Relaxed structures: TaC

Hydrostatic pressure was applied to TaC. The atoms and the lattice relaxed at each pressure.

TaC (Fm-3m), at 2.5 GPa, relaxed in PBEsol (Quantum ESPRESSO):
{"group": "Fm-3m", "cell": {"a": 4.429}, "sites": [["C", "4b", 0, 0, 0.5], ["Ta", "4a", 0, 0, 0]]}

TaC (Fm-3m), at 2.5 GPa, relaxed in LDA (VASP):
{"group": "Fm-3m", "cell": {"a": 4.414}, "sites": [["C", "4b", 0, 0, 0.5], ["Ta", "4a", 0, 0, 0]]}

TaC (Fm-3m), at 2.5 GPa, relaxed in TPSS (VASP):
{"group": "Fm-3m", "cell": {"a": 4.462}, "sites": [["C", "4b", 0, 0, 0.5], ["Ta", "4a", 0, 0, 0]]}

TaC (Fm-3m), at 5 GPa, relaxed in PBEsol (Quantum ESPRESSO):
{"group": "Fm-3m", "cell": {"a": 4.418}, "sites": [["C", "4b", 0, 0, 0.5], ["Ta", "4a", 0, 0, 0]]}

TaC (Fm-3m), at 5 GPa, relaxed in LDA (VASP):
{"group": "Fm-3m", "cell": {"a": 4.405}, "sites": [["C", "4b", 0, 0, 0.5], ["Ta", "4a", 0, 0, 0]]}

TaC (Fm-3m), at 5 GPa, relaxed in TPSS (VASP):
{"group": "Fm-3m", "cell": {"a": 4.451}, "sites": [["C", "4b", 0, 0, 0.5], ["Ta", "4a", 0, 0, 0]]}

TaC (Fm-3m), at 7.5 GPa, relaxed in PBEsol (Quantum ESPRESSO):
{"group": "Fm-3m", "cell": {"a": 4.409}, "sites": [["C", "4b", 0, 0, 0.5], ["Ta", "4a", 0, 0, 0]]}

TaC (Fm-3m), at 7.5 GPa, relaxed in LDA (VASP):
{"group": "Fm-3m", "cell": {"a": 4.395}, "sites": [["C", "4b", 0, 0, 0.5], ["Ta", "4a", 0, 0, 0]]}

TaC (Fm-3m), at 7.5 GPa, relaxed in TPSS (VASP):
{"group": "Fm-3m", "cell": {"a": 4.441}, "sites": [["C", "4b", 0, 0, 0.5], ["Ta", "4a", 0, 0, 0]]}
